Crystal record: TaIr2 (Cmcm)

TaIr2 was built from TaRh2 (Pnma) by relaxing it anew from a structure of space group Cmcm, then replacing Rh by Ir.

How was it computed?
Structure relaxed by r2SCAN in the program VASP. Relaxed separately: PBEsol (VASP) and the machine-learned potential PET-OMat-S.

Computing times, on virtual CPUs of a shared Intel Xeon server
Method | k-points | One run
r2SCAN (VASP) | 11×11×10 | not given
r2SCAN (GPAW) | 11×11×10 | 8.2 min on 8 CPUs
PBEsol (VASP) | 11×11×10 | not given
TASK (VASP) | 11×11×10 | not given
PET-OMat-S | n/a | under 1 s on 1 CPU
One run is the wall time to compute the 6-atom cell from scratch, at fixed geometry with those k-points, plus any analysis of its bands, orbitals and charges, which differs between methods.

The density of states is a broadened average over interpolated bands, and can be 20% or more from the value at the Fermi level itself.

Where are the atoms?
The crystal is orthorhombic (Cmcm). Its primitive cell in POSCAR format:
TaIr2
1.0
1.9362 -6.0389 0
1.9362 6.0389 0
0 0 3.9448
Ir Ta
4 2
Direct
0.5817 0.4183 0.75
0.4183 0.5817 0.25
0.2508 0.7492 0.75
0.7492 0.2508 0.25
0.9051 0.0949 0.75
0.0949 0.9051 0.25

What does the calculation predict?
Property | Method and value
Formation energy (eV/atom) | r2SCAN gives −0.655, PBEsol gives −0.596, PET-OMat-S gives −0.604
Volume per atom (Å³) | r2SCAN gives 15.38, PBEsol gives 15.12, PET-OMat-S gives 15.59
Bulk modulus (GPa) | PET-OMat-S gives 279
Density of states at E_F (states/eV per atom) | r2SCAN gives 0.55, PBEsol gives 0.62

It has no band gap in r2SCAN, and the states at the Fermi level are mainly Ir d and Ta d.

What is known of its stability?
At 0 K, PET-OMat-S finds no imaginary vibration in a supercell of 48 atoms.